Hexagonal Zr2Co3Pd3 from first principles

The starting structure is that of TiPd3 (P63/mmc), with the Pd on one of its sites replaced by Co, and Ti replaced by Zr.

Method
VASP relaxed the atoms and the lattice in PBE, with PBE PAW potentials (Co, Zr_sv, Pd), a 520 eV cutoff, Gaussian smearing of 0.1 eV and 6×6×3 k-points along the computed cell's own vectors. The spins are collinear and spin–orbit coupling is left out, so no moment has an orbital part. An atom's moment is the part within a sphere round it, so the atoms' moments needn't add up to the cell's. In a test, such moments on V to Ni lay typically 0.2 to 0.4 μB from measured ordered moments. In a test, a search of spin orders like the one below ended with antiparallel spins for three in four known antiferromagnets, and with parallel ones for seven in eight ferromagnets.

Computing times, on virtual CPUs of a shared Intel Xeon server
Method | k-points | Work | Runs | Total CPU time
PBE (VASP) | 6×6×3 | 1 cell of 16 atoms, relaxed | 4 | 3.1 h
A total includes any relaxation, mostly from another method's geometry, and further runs for band edges, spin states, other properties or references, whose cells and meshes can differ.

The PBE formation energy is against the pure elements, each relaxed by the same method, and has no fitted corrections. In a test on known compounds, such values lay typically 0.05 eV per atom from measured enthalpies, and over 0.18 in one case of ten. It doesn't show whether the crystal is stable against other compounds.

Structure
The crystal is hexagonal, P63/mmc (No. 194), with a = 5.529 Å, c = 8.979 Å. These and the sites are of the conventional cell, and the computed one has 16 atoms.

Element | Site | Position | Spin moment in PBE (μB)
Co | 6g | 0, 1/2, 0 | 1.04
Zr | 2a | 0, 0, 0 | −0.20
Zr | 2c | 1/3, 2/3, 1/4 | −0.20
Pd | 6h | 0.3450, 0.1725, 1/4 | 0.02

Results
Net spin moment of the 16-atom cell: PBE gives 5.02 μB
Formation energy: PBE gives −0.415 eV/atom
Volume: PBE gives 14.86 Å³ per atom

In PBE the state given has parallel spins, and no gap or one of under 0.1 eV. Its spins started with sizes of 2.5 μB on Co. The crystal was first relaxed from a start with parallel spins, and two other patterns of signs were then tried at that geometry. The first state is the one given. The nearest other had antiparallel spins that cancel, and lay 46 meV per atom of Co above it. An order that wasn't tried may lie lower. The relaxation kept the symmetry of the atoms and their starting spins. Any distortions of under 0.02 Å were then averaged out.